Relaxed structures: Li2Si

In Li2Si, one Li atom in 16 (11-fold site) was replaced by Zn or Cd. All runs used one cell of 24 atoms, in which the atoms and the lattice relaxed.

Zn substituting for Li (11-fold site) in Li2Si (R-3m), 1 in 16, relaxed in PBEsol (GPAW):
{"group": "R3m", "cell": {"a": 8.652, "c": 18.077}, "sites": [["Li", "3a", 0, 0, 0.1414], ["Li", "3a", 0, 0, 0.7088], ["Li", "3a", 0, 0, 0.864], ["Li", "9b", 0.0007, 0.5004, 0.7056], ["Li", "9b", 0.0008, 0.5004, 0.8561], ["Li", "9b", 0.0017, 0.5009, 0.1425], ["Li", "9b", 0.0038, 0.5019, 0.2948], ["Si", "3a", 0, 0, 0.43], ["Si", "3a", 0, 0, 0.5581], ["Si", "9b", 0.1679, 0.3359, 0.7721], ["Si", "9b", 0.1709, 0.3418, 0.8987], ["Zn", "3a", 0, 0, 0.2883]]}

Cd substituting for Li (11-fold site) in Li2Si (R-3m), 1 in 16, relaxed in PBEsol (GPAW):
{"group": "R3m", "cell": {"a": 8.702, "c": 18.268}, "sites": [["Cd", "3a", 0, 0, 0.2894], ["Li", "3a", 0, 0, 0.1365], ["Li", "3a", 0, 0, 0.708], ["Li", "3a", 0, 0, 0.8589], ["Li", "9b", 0.001, 0.5005, 0.1437], ["Li", "9b", 0.0015, 0.5007, 0.295], ["Li", "9b", 0.0016, 0.5008, 0.706], ["Li", "9b", 0.0017, 0.5009, 0.8568], ["Si", "3a", 0, 0, 0.4355], ["Si", "3a", 0, 0, 0.5612], ["Si", "9b", 0.0028, 0.5014, 0.5637], ["Si", "9b", 0.167, 0.334, 0.7716]]}
